Crystal record: Co3PdNi2 (P-6m2)

The starting structure is that of Co (P6_3/mmc), with 1/6 of the Co replaced by Pd and 1/3 of the Co replaced by Ni in one ordered arrangement.

Our DFT code relaxed the cell in r2SCAN, with our DFT code's soft PAW datasets, plane waves to 500 eV, Gaussian smearing of 0.1 eV. That geometry also served for the hybrid HSE06 (our DFT code). A copy was also relaxed with PBEsol (our DFT code) and the machine-learned potential PET-OMat-S.

Computing times, on virtual CPUs of a shared AMD EPYC server
Method | k-points | One run
r2SCAN (our DFT code) | 16×16×3 | 80 s on 1 CPU
r2SCAN (VASP) | 16×16×3 | not given
PBEsol (our DFT code) | 16×16×3 | 67 s on 1 CPU
r2SCAN+rVV10 (our DFT code) | 16×16×3 | 63 s on 1 CPU
HSE06 (our DFT code) | 15×15×3 | 3.3 min on 12 CPUs
PET-OMat-S | n/a | under 1 s on 1 CPU
PBEsol+DMFT (w2dynamics) | 16×16×4 | not given
One run is the wall time to compute the 6-atom cell from scratch, at fixed geometry with those k-points, plus any analysis of its bands, orbitals and charges, which differs between methods. DMFT's k-points and times are for primitive cells, which can have fewer atoms, and one run covers its bands and all the iterations of its loop.

r2SCAN tends to overstate a metal's moments. HSE06 tends to make a metal's bands too wide and its moments too large, so a GGA is often nearer to measurement. The density of states is a broadened average over interpolated bands, and can be 20% or more from the value at the Fermi level itself. Bulk Co3PdNi2 was computed with parallel spins. At its relaxed geometry under PBEsol, the lower of two antiparallel starts ends about 15 meV per magnetic atom higher, and no other order was tried.

Property | r2SCAN | HSE06 | PBEsol | PET-OMat-S
Formation energy (eV/atom) | 0.066 | n/a | 0.081 | 0.075
Spin moment per atom (μB) | 1.25 | 1.32 | 1.17 | n/a
Volume per atom (Å³) | 11.49 | n/a | 11.27 | 11.72
Bulk modulus (GPa) | n/a | n/a | 225 | 179
Density of states at E_F (states/eV per atom) | 0.95 | 0.45 | 1.03 | n/a
Shear modulus (GPa) | n/a | n/a | 97 | 83
Debye temperature from elasticity (K) | n/a | n/a | 466 | 433

It has no band gap in r2SCAN, and the states at the Fermi level are mainly Co d and Ni d. It has none in HSE06 either. Dynamical mean-field theory (PBEsol+DMFT in w2dynamics; U = 7.3 eV and J = 0.88 eV on Co d; U = 8.5 eV and J = 0.93 eV on Ni d; U = 5.1 eV and J = 0.7 eV on Pd d) describes the paramagnet at 600 K. Such results depend on U and J. The paramagnet is a metal whose quasiparticles are damped, so its mass enhancement is rough. It has a mass enhancement of 2.9 and unscreened d moments of up to 1.3 μB.

At 0 K, PBEsol finds no imaginary vibration at the zone centre. In r2SCAN it is unstable against its elements.

The crystal is hexagonal (P-6m2). Its primitive cell in extended XYZ format, in Å:
6
Lattice="2.5451 0 0 -1.2726 2.2041 0 0 0 12.2893" pbc="T T T"
Co 0 1.469 10.085
Co 0 1.469 2.204
Co 0 1.469 6.145
Ni 1.273 0.735 4.17
Ni 1.273 0.735 8.119
Pd 1.273 0.735 0